Relaxed structures: CrNbS4

Sheets with different numbers of (100) layers were taken from layered CrNbS4, stacked as in the bulk. Indices refer to the conventional cell of the ordered crystal (Cm). On the hexagonal axes of the simpler crystal in which Cr and Nb aren't told apart, (100) is of the type {0001}. Each sheet stands free in vacuum, and its atoms and in-plane lattice relaxed.

A sheet of CrNbS4 (Cm), 1 layer, spin-polarized, relaxed in PBE+D3(BJ) (VASP):
6
Lattice="5.4969 0 0 0 3.1843 0 0 0 16.1086" pbc="T T F"
S 3.749 0 6.482
S 0.84 1.592 6.59
Cr 5.446 0 8.058
Nb 2.781 1.592 8.058
S 0.84 1.592 9.525
S 3.749 0 9.633

A sheet of CrNbS4 (Cm), 2 layers, spin-polarized, relaxed in PBE+D3(BJ) (VASP):
12
Lattice="5.4936 0 0 0 3.1836 0 0 0 21.8881" pbc="T T F"
S 3.754 0 6.45
S 0.83 1.592 6.567
Cr 5.445 0 8.042
Nb 2.78 1.592 8.02
S 0.843 1.592 9.497
S 3.738 0 9.582
S 2.82 1.592 12.307
S 5.422 0 12.406
Nb 1.866 0 13.871
Cr 4.529 1.592 13.853
S 5.409 0 15.331
S 2.837 1.592 15.445
